Relaxed structures: MgSiO3

Biaxial strain was applied to MgSiO3 in the (0001) plane. Positive strain is tensile. The atoms and the rest of the lattice relaxed, so that the only stress is the imposed one.

MgSiO3 (R-3), -1.5% biaxial strain in the (0001) plane, relaxed in PBEsol (VASP):
{"group": "R-3", "cell": {"a": 4.677, "c": 13.672}, "sites": [["Mg", "6c", 0, 0, 0.3586], ["O", "18f", 0.0114, 0.3795, 0.4263], ["Si", "6c", 0, 0, 0.1582]]}

MgSiO3 (R-3), +1.5% biaxial strain in the (0001) plane, relaxed in PBEsol (VASP):
{"group": "R-3", "cell": {"a": 4.819, "c": 13.486}, "sites": [["Mg", "6c", 0, 0, 0.3613], ["O", "18f", 0.0123, 0.3827, 0.4259], ["Si", "6c", 0, 0, 0.1574]]}

MgSiO3 (R-3), +3% biaxial strain in the (0001) plane, relaxed in PBEsol (VASP):
{"group": "R-3", "cell": {"a": 4.89, "c": 13.401}, "sites": [["Mg", "6c", 0, 0, 0.3625], ["O", "18f", 0.0128, 0.6289, 0.4258], ["Si", "6c", 0, 0, 0.1571]]}

MgSiO3 (R-3), +3% biaxial strain in the (0001) plane, other dimensions held, relaxed in PBEsol (VASP):
{"group": "R-3", "cell": {"a": 4.89, "c": 13.576}, "sites": [["Mg", "6c", 0, 0, 0.3625], ["O", "18f", 0.0126, 0.6286, 0.4263], ["Si", "6c", 0, 0, 0.1576]]}
